Relaxed structures: KNbO3

The crystal structure of KNbO3 was changed from Amm2 to Pm, Pm-3m or P4mm. The composition was held, and the atoms and the lattice relaxed within each structure's symmetry.

KNbO3 (P4mm), relaxed in PBE (VASP):
{"group": "P4mm", "cell": {"a": 3.994, "c": 4.207}, "sites": [["K", "1b", 0.5, 0.5, 0.5052], ["Nb", "1a", 0, 0, 0.0232], ["O", "1a", 0, 0, 0.46], ["O", "2c", 0, 0.5, 0.9732]]}
